Relaxed structures from a DFT study of Zr on Ga's site in ZnInGaO4 (R3m)

They can include metastable forms and reference structures, such as a clean host or a free molecule. Learned potentials proposed many of the starting structures, and made any amorphous part.

A periodic cell (Ga8In9O36Zn9Zr, charge +1), relaxed in r2SCAN:
63
Lattice="-4.966 -8.6013 0 4.966 -8.6013 0 -1.6553 -4.7785 8.5883" pbc="T T T"
Zn -1.655 -14.334 0.006
Zn -4.957 -8.611 0.005
Zn 1.649 -8.61 0.006
O 1.651 -12.424 0.417
O 0.007 -15.29 0.563
O -1.656 -12.419 0.56
O -3.302 -9.567 0.557
O -0.009 -9.567 0.561
O 3.309 -9.568 0.565
O -1.659 -6.699 0.566
O 1.654 -6.694 0.555
O 0.002 -3.822 0.566
O 0.011 -17.21 2.505
Ga -0.031 -15.331 2.528
O 1.659 -14.425 2.511
O -1.655 -14.337 2.503
Ga -1.702 -12.434 2.526
Zr 1.656 -12.426 2.503
O -3.308 -11.464 2.519
O -0.072 -11.428 2.503
O 3.388 -11.428 2.512
Ga -3.307 -9.561 2.519
Ga -0.016 -9.513 2.526
Ga 3.329 -9.512 2.529
O -1.659 -8.608 2.52
O 1.656 -8.603 2.506
Ga -1.617 -6.731 2.53
Ga 1.655 -6.691 2.519
O 0.004 -5.737 2.499
Ga 0.053 -3.837 2.53
O -1.659 -18.177 4.47
O -3.316 -15.288 4.461
O 0.011 -15.28 4.468
O -4.983 -12.427 4.473
O -1.634 -12.418 4.473
O -3.311 -9.558 4.463
O 0.004 -9.583 4.473
O -1.663 -6.675 4.473
O 1.65 -12.422 4.574
In 0.001 -17.202 5.529
In -1.657 -14.331 5.527
In -3.307 -11.468 5.525
In -1.655 -8.606 5.524
In 1.648 -8.602 5.526
In -0.001 -5.734 5.548
In 1.652 -14.353 5.61
In -0.022 -11.458 5.638
In 3.324 -11.461 5.611
O -1.663 -16.243 6.564
O -3.311 -13.373 6.593
O -0.016 -13.391 6.631
O -4.952 -10.508 6.589
O -1.68 -10.499 6.623
O 1.657 -10.494 6.631
O -3.307 -7.661 6.59
O -0.007 -7.65 6.593
O -1.651 -4.783 6.632
Zn -1.713 -16.221 8.5
Zn -4.958 -10.57 8.523
Zn -3.261 -7.629 8.524
Zn -3.313 -13.385 8.554
Zn -1.66 -10.515 8.586
Zn -0.002 -7.648 8.554

A periodic cell (Ga24In25O100Zn25Zr, charge +1), relaxed in r2SCAN:
175
Lattice="-8.2766 -4.7785 8.5883 0 9.557 8.5883 -8.2766 4.7785 -8.5883" pbc="T T T"
Ga -9.929 3.823 -6.069
Ga -6.622 3.823 -6.069
O -8.275 4.778 -6.079
Ga -8.275 6.687 -6.069
O -9.933 3.821 -4.122
O -6.619 3.821 -4.122
O -8.276 6.691 -4.122
In -9.937 1.908 -3.058
In -6.616 1.908 -3.058
In -11.592 4.774 -3.06
In -8.276 4.778 -3.064
In -4.961 4.775 -3.059
In -9.931 7.652 -3.06
In -6.621 7.651 -3.058
In -13.242 1.911 -3.034
In -3.31 1.911 -3.034
In -8.276 10.512 -3.033
O -11.581 2.87 -1.981
O -8.277 2.859 -2.014
O -4.972 2.87 -1.981
O -9.939 5.738 -2.014
O -6.614 5.738 -2.014
O -8.276 8.594 -1.981
Zn -8.276 2.805 -0.08
Zn -9.986 5.766 -0.082
Zn -6.567 5.765 -0.08
Zn -11.59 2.865 -0.018
Zn -4.962 2.865 -0.018
Zn -8.276 8.604 -0.019
O -8.275 4.778 0.426
O -13.239 1.913 0.555
O -9.928 1.911 0.564
O -6.625 1.911 0.563
O -3.312 1.912 0.556
O -11.584 4.781 0.563
O -4.967 4.782 0.563
O -9.932 7.642 0.563
O -6.619 7.643 0.564
O -8.276 10.508 0.555
Ga -11.596 -0.965 2.525
Ga -8.275 -0.966 2.53
Ga -4.955 -0.966 2.525
O -13.242 -0.001 2.508
O -9.938 -0.026 2.511
O -6.612 -0.026 2.512
O -3.308 -0.001 2.509
Ga -13.248 1.907 2.522
Ga -9.968 1.855 2.534
Ga -6.582 1.855 2.534
Ga -3.303 1.907 2.522
O -8.275 2.784 2.509
O -14.897 2.865 2.508
O -11.585 2.867 2.505
O -4.966 2.867 2.503
O -1.654 2.865 2.509
Ga -14.909 4.773 2.525
Ga -11.652 4.773 2.534
Zr -8.275 4.777 2.503
Ga -4.898 4.773 2.534
Ga -1.642 4.774 2.525
O -13.266 5.739 2.512
O -3.284 5.739 2.512
O -10.002 5.774 2.508
O -6.549 5.774 2.51
Ga -13.249 7.649 2.53
Ga -3.302 7.649 2.53
Ga -9.96 7.704 2.534
Ga -6.59 7.705 2.534
O -11.604 8.619 2.512
O -8.276 8.598 2.505
O -4.946 8.619 2.511
Ga -11.588 10.524 2.525
Ga -8.276 10.519 2.522
Ga -4.963 10.525 2.525
O -9.93 11.468 2.508
O -6.621 11.468 2.508
O -11.586 -0.959 4.475
O -8.276 -0.953 4.478
O -4.966 -0.959 4.475
O -13.233 1.916 4.468
O -9.92 1.918 4.479
O -6.632 1.918 4.48
O -3.32 1.916 4.468
O -14.899 4.78 4.475
O -11.575 4.784 4.48
O -4.977 4.784 4.48
O -1.653 4.78 4.475
O -13.24 7.644 4.478
O -9.931 7.631 4.48
O -6.622 7.631 4.48
O -3.313 7.643 4.479
O -11.589 10.512 4.475
O -8.277 10.502 4.468
O -4.963 10.513 4.475
O -8.276 4.778 4.564
In -8.276 -2.871 5.55
In -9.934 -0.007 5.552
In -6.618 -0.008 5.552
In -8.276 2.842 5.627
In -11.588 2.866 5.552
In -4.964 2.866 5.554
In -13.248 5.735 5.552
In -9.952 5.745 5.629
In -6.6 5.746 5.627
In -3.303 5.735 5.553
In -14.9 8.602 5.551
In -11.591 8.605 5.552
In -8.277 8.602 5.552
In -4.961 8.606 5.552
In -1.652 8.602 5.551
O -9.931 -1.914 6.609
O -6.621 -1.914 6.61
O -8.276 0.935 6.626
O -11.588 0.955 6.605
O -4.964 0.954 6.606
O -13.244 3.822 6.606
O -9.942 3.816 6.634
O -6.611 3.816 6.633
O -3.308 3.822 6.607
O -14.899 6.69 6.609
O -11.604 6.699 6.627
O -8.276 6.701 6.634
O -4.948 6.699 6.626
O -1.653 6.69 6.61
O -13.244 9.557 6.609
O -9.932 9.558 6.606
O -6.621 9.557 6.606
O -3.309 9.557 6.609
Zn -9.93 -1.915 8.576
Zn -6.622 -1.915 8.576
Zn -8.275 0.945 8.594
Zn -11.577 0.956 8.572
Zn -4.974 0.955 8.573
Zn -13.236 3.831 8.573
Zn -9.935 3.818 8.605
Zn -6.615 3.819 8.604
Zn -3.315 3.83 8.573
Zn -14.9 6.692 8.576
Zn -11.595 6.694 8.596
Zn -8.274 6.695 8.605
Zn -4.956 6.694 8.595
Zn -1.652 6.692 8.576
Zn -9.936 9.547 8.573
Zn -6.616 9.548 8.572
Zn -13.246 9.558 8.575
Zn -3.306 9.557 8.576
O -8.276 -2.868 9.142
O -9.934 -0.006 9.145
O -6.618 -0.006 9.145
O -8.275 2.861 9.145
O -4.956 2.862 9.15
O -13.249 5.735 9.145
O -9.935 5.736 9.144
O -6.615 5.736 9.145
O -3.304 5.734 9.145
O -14.898 8.602 9.141
O -11.591 8.606 9.145
O -4.961 8.605 9.145
O -1.654 8.601 9.142
O -11.595 2.861 9.15
O -8.276 8.611 9.15
O -8.275 0.955 11.094
Ga -8.275 2.865 11.118
O -9.928 3.823 11.093
O -6.622 3.823 11.094
Ga -9.931 5.734 11.117
Ga -6.619 5.734 11.117
O -11.585 6.688 11.093
O -8.275 6.686 11.093
O -4.965 6.688 11.094
O -8.276 2.864 13.065
O -9.934 5.735 13.065
O -6.619 5.735 13.065
O -8.276 4.778 15.197
Zn -8.276 4.778 17.163

A periodic cell (Ga8In9O36Zn9Zr, charge +1), relaxed in HSE06:
63
Lattice="-4.966 -8.6013 0 4.966 -8.6013 0 -1.6553 -4.7785 8.5883" pbc="T T T"
Zn -4.959 -8.608 0
Zn 1.648 -8.605 0
Zn 3.307 -5.73 0
O 1.651 -12.424 0.438
O 0.005 -15.289 0.567
O -1.655 -12.418 0.566
O -3.304 -9.564 0.567
O -0.007 -9.565 0.567
O 3.308 -9.566 0.567
O -1.66 -6.695 0.569
O 1.652 -6.691 0.56
O 0 -3.82 0.57
O 0.008 -17.209 2.51
Ga -0.028 -15.33 2.531
O 1.658 -14.409 2.513
O -1.654 -14.337 2.508
Ga -1.7 -12.432 2.53
Zr 1.655 -12.426 2.504
O -3.308 -11.467 2.528
O -0.06 -11.436 2.51
O 3.374 -11.436 2.514
Ga -3.307 -9.561 2.525
Ga -0.017 -9.517 2.53
Ga 3.328 -9.516 2.531
O -1.657 -8.607 2.528
O 1.655 -8.605 2.51
Ga -1.623 -6.729 2.534
Ga 1.654 -6.691 2.522
O 0.001 -5.737 2.504
Ga 0.049 -3.834 2.534
O -1.659 -18.176 4.472
O -3.314 -15.291 4.464
O 0.012 -15.283 4.471
O -4.981 -12.429 4.477
O -1.634 -12.421 4.477
O -3.31 -9.56 4.469
O 0.006 -9.581 4.477
O -1.66 -6.677 4.476
O 1.652 -12.424 4.56
In 0 -17.204 5.525
In -1.658 -14.332 5.524
In -3.306 -11.473 5.523
In -1.651 -8.605 5.523
In 1.65 -8.603 5.524
In 0.001 -5.736 5.544
In 1.655 -14.351 5.603
In -0.019 -11.459 5.63
In 3.323 -11.463 5.603
O -1.662 -16.244 6.559
O -3.311 -13.376 6.588
O -0.012 -13.391 6.616
O -4.954 -10.511 6.579
O -1.677 -10.501 6.61
O 1.658 -10.498 6.616
O -3.307 -7.659 6.579
O -0.004 -7.649 6.588
O -1.65 -4.783 6.618
Zn -1.711 -16.219 8.501
Zn -4.961 -10.569 8.52
Zn -3.262 -7.626 8.52
Zn -3.314 -13.383 8.557
Zn -1.662 -10.512 8.582
Zn -0.002 -7.646 8.557

A periodic cell (Ga8In9O36Zn9Zr, net moment 1 μB), relaxed in HSE06:
63
Lattice="-4.966 -8.6013 0 4.966 -8.6013 0 -1.6553 -4.7785 8.5883" pbc="T T T"
O 1.657 -12.425 0.436
O 0.011 -15.288 0.561
O -1.649 -12.417 0.563
O -3.298 -9.564 0.559
O -0.003 -9.565 0.563
O 3.313 -9.567 0.562
O -1.657 -6.696 0.567
O 1.657 -6.691 0.551
O 0.005 -3.818 0.567
O 0.014 -17.209 2.502
Ga -0.028 -15.33 2.526
O 1.659 -14.411 2.511
O -1.653 -14.335 2.501
Ga -1.697 -12.432 2.527
Zr 1.662 -12.425 2.505
O -3.304 -11.463 2.523
O -0.054 -11.435 2.504
O 3.38 -11.431 2.512
Ga -3.302 -9.56 2.52
Ga -0.012 -9.515 2.527
Ga 3.33 -9.51 2.527
O -1.655 -8.608 2.524
O 1.658 -8.6 2.504
Ga -1.617 -6.729 2.53
Ga 1.657 -6.689 2.518
O 0.005 -5.736 2.497
Ga 0.055 -3.835 2.53
O -1.655 -18.173 4.467
O -3.31 -15.289 4.463
O 0.014 -15.282 4.466
O -4.976 -12.429 4.472
O -1.629 -12.42 4.472
O -3.306 -9.558 4.464
O 0.01 -9.58 4.473
O -1.656 -6.676 4.472
O 1.655 -12.422 4.561
In 0.006 -17.203 5.528
In -1.651 -14.332 5.53
In -3.301 -11.468 5.526
In -1.649 -8.606 5.526
In 1.655 -8.602 5.53
In 1.659 -14.354 5.605
In -0.015 -11.458 5.635
In 3.33 -11.46 5.605
In 0.005 -5.736 5.55
O -1.655 -16.245 6.56
O -3.304 -13.374 6.586
O -0.006 -13.391 6.617
O -4.947 -10.509 6.579
O -1.672 -10.5 6.612
O 1.664 -10.499 6.617
O -3.302 -7.66 6.58
O 0 -7.65 6.586
O -1.647 -4.781 6.617
Zn -1.703 -16.219 8.5
Zn -4.956 -10.568 8.516
Zn -3.258 -7.626 8.516
Zn -3.309 -19.11 8.587
Zn -6.61 -13.386 8.585
Zn -3.309 -13.383 8.553
Zn -0.003 -13.384 8.586
Zn -1.658 -10.511 8.581
Zn 0.003 -7.646 8.553

A periodic cell (Ga8In9O36Zn9Zr, charge +1), relaxed in DD-RSH-CAM:
63
Lattice="-4.966 -8.6013 0 4.966 -8.6013 0 -1.6553 -4.7785 8.5883" pbc="T T T"
Zn -1.658 -14.332 0.004
Zn -4.959 -8.608 0.003
Zn 1.648 -8.605 0.004
O 1.652 -12.425 0.456
O 0.005 -15.29 0.576
O -1.655 -12.418 0.575
O -3.304 -9.563 0.577
O -0.007 -9.564 0.576
O 3.309 -9.566 0.576
O -1.66 -6.696 0.579
O 1.653 -6.691 0.571
O 0 -3.819 0.579
O 0.007 -17.209 2.51
Ga -0.028 -15.33 2.533
O 1.657 -14.407 2.511
O -1.654 -14.337 2.508
Ga -1.701 -12.432 2.532
Zr 1.655 -12.426 2.512
O -3.309 -11.467 2.527
O -0.059 -11.436 2.51
O 3.372 -11.437 2.512
Ga -3.307 -9.561 2.528
Ga -0.018 -9.517 2.532
Ga 3.329 -9.516 2.533
O -1.657 -8.607 2.527
O 1.655 -8.605 2.509
Ga -1.623 -6.729 2.535
Ga 1.654 -6.691 2.526
O 0.001 -5.737 2.504
Ga 0.049 -3.834 2.536
O -1.658 -18.175 4.47
O -3.314 -15.291 4.463
O 0.011 -15.284 4.469
O -4.98 -12.429 4.475
O -1.636 -12.421 4.475
O -3.31 -9.56 4.468
O 0.005 -9.579 4.475
O -1.66 -6.679 4.475
O 1.652 -12.424 4.561
In 0 -17.204 5.519
In -1.657 -14.332 5.519
In -3.306 -11.472 5.519
In -1.651 -8.606 5.518
In 1.65 -8.604 5.519
In 0 -5.736 5.536
In 1.655 -14.353 5.598
In -0.021 -11.459 5.623
In 3.324 -11.462 5.598
O -1.662 -16.244 6.55
O -3.312 -13.377 6.578
O -0.011 -13.39 6.606
O -4.955 -10.512 6.57
O -1.675 -10.502 6.6
O 1.657 -10.5 6.606
O -3.307 -7.658 6.57
O -0.004 -7.648 6.578
O -1.65 -4.783 6.608
Zn -1.709 -16.219 8.503
Zn -4.961 -10.568 8.522
Zn -3.263 -7.626 8.522
Zn -3.314 -13.383 8.561
Zn -1.661 -10.512 8.587
Zn -0.002 -7.645 8.561

A periodic cell (Ga8In9O36Zn9Zr, net moment 1 μB), relaxed in DD-RSH-CAM:
63
Lattice="-4.966 -8.6013 0 4.966 -8.6013 0 -1.6553 -4.7785 8.5883" pbc="T T T"
Zn -1.654 -14.331 0.001
Zn -4.954 -8.608 0
Zn 1.653 -8.605 0
O 1.658 -12.425 0.457
O 0.011 -15.288 0.572
O -1.649 -12.417 0.573
O -3.298 -9.564 0.571
O -0.002 -9.564 0.574
O 3.314 -9.567 0.573
O -1.656 -6.696 0.577
O 1.658 -6.691 0.563
O 0.005 -3.818 0.578
O 0.012 -17.209 2.501
Ga -0.027 -15.33 2.53
O 1.66 -14.407 2.508
O -1.652 -14.335 2.499
Ga -1.697 -12.431 2.531
Zr 1.66 -12.424 2.522
O -3.305 -11.464 2.522
O -0.053 -11.437 2.502
O 3.377 -11.433 2.509
Ga -3.303 -9.56 2.526
Ga -0.013 -9.516 2.531
Ga 3.331 -9.511 2.531
O -1.655 -8.607 2.523
O 1.658 -8.601 2.503
Ga -1.618 -6.729 2.533
Ga 1.657 -6.689 2.523
O 0.005 -5.736 2.496
Ga 0.054 -3.834 2.534
O -1.655 -18.17 4.467
O -3.31 -15.289 4.462
O 0.011 -15.283 4.465
O -4.974 -12.43 4.471
O -1.634 -12.422 4.472
O -3.306 -9.558 4.465
O 0.009 -9.576 4.473
O -1.654 -6.678 4.471
O 1.657 -12.424 4.566
In 0.007 -17.203 5.522
In -1.652 -14.333 5.524
In -3.302 -11.468 5.52
In -1.65 -8.605 5.521
In 1.655 -8.602 5.523
In 0.005 -5.736 5.541
In 1.659 -14.358 5.595
In -0.018 -11.458 5.62
In 3.333 -11.459 5.595
O -1.655 -16.245 6.552
O -3.305 -13.375 6.576
O -0.004 -13.389 6.605
O -4.949 -10.51 6.57
O -1.669 -10.502 6.6
O 1.662 -10.502 6.605
O -3.302 -7.659 6.571
O 0 -7.649 6.576
O -1.648 -4.781 6.606
Zn -1.702 -16.22 8.503
Zn -4.956 -10.568 8.518
Zn -3.257 -7.626 8.518
Zn -3.309 -13.383 8.557
Zn -1.657 -10.511 8.584
Zn 0.004 -7.645 8.557
